Crystal record: CsNi2F5 (Imma)

The starting structure is that of CsPd2F5 (Imma), with Pd replaced by Ni.

Method
VASP relaxed the atoms and the lattice in PBE+U, with PBE PAW potentials (F, Ni_pv, Cs_sv), a 520 eV cutoff, Gaussian smearing of 0.05 eV, U = 6.2 eV on Ni d and 5×5×5 k-points along the computed cell's own vectors. r2SCAN was run once at that geometry, with no U, from the same starting spins. The spins are collinear and spin–orbit coupling is left out, so no moment has an orbital part. An atom's moment is the part within a sphere round it, so the atoms' moments needn't add up to the cell's. In a test, such moments on V to Ni lay typically 0.2 to 0.4 μB from measured ordered moments. In a test, a search of spin orders like the one below ended with antiparallel spins for three in four known antiferromagnets, and with parallel ones for seven in eight ferromagnets.

Computing times, on virtual CPUs of a shared Intel Xeon server
Method | k-points | Work | Runs | Total CPU time
PBE+U (VASP) | 5×5×5 | 1 cell of 16 atoms, relaxed | 7 | 40 h
r2SCAN (VASP) | 5×5×5 | 1 cell of 16 atoms, fixed geometry | 1 | 23 h
A total includes any relaxation, mostly from another method's geometry, and further runs for band edges, spin states, other properties or references, whose cells and meshes can differ.

A machine-learned potential finds that the relaxed structure, once disturbed, distorts and gains about 48 meV per atom or more. The PBE+U formation energy is against the pure elements, each relaxed by the same method but with no U on Ni. It includes the fitted corrections of Wang et al. (2021) that the Materials Project uses: −0.462 eV for each F and −2.541 eV for each Ni. In a test on known compounds, such values lay typically 0.05 eV per atom from measured enthalpies, and over 0.18 in one case of ten. It doesn't show whether the crystal is stable against other compounds.

Structure
The crystal is orthorhombic, Imma (No. 74), with a = 6.654 Å, b = 7.523 Å, c = 10.599 Å. These and the sites are of the conventional cell, and the computed one has 16 atoms.

Element | Site | Position | Spin moment in PBE+U (μB) | Spin moment in r2SCAN (μB)
F | 16j | 0.2225, 0.0685, 0.6237 | 0.01 | 0.02
F | 4e | 0, 1/4, 0.4264 | −0.04 | −0.07
Ni | 4d | 1/4, 1/4, 3/4 | 1.81 | 1.72
Ni | 4b | 0, 0, 1/2 | −1.84 | −1.75
Cs | 4e | 0, 1/4, 0.1244 | 0.00 | 0.00

Results
Net spin moment of the 16-atom cell: PBE+U gives 0.00 μB, r2SCAN gives 0.00 μB
Formation energy: PBE+U gives −2.414 eV/atom
Volume: PBE+U gives 16.58 Å³ per atom

In PBE+U the state given has antiparallel spins that cancel, and a gap at the computed k-points. Its spins started with sizes of 3 μB on Ni. The crystal was first relaxed from a start with parallel spins, and two other patterns of signs were then tried at that geometry. The lower lay 12 meV per atom of Ni below the first state, so it was relaxed in its turn and is the one given. The first had parallel spins, with a net moment of 8.00 μB for this cell. An order that wasn't tried may lie lower. The relaxation kept the symmetry of the atoms and their starting spins. Any distortions of under 0.02 Å were then averaged out.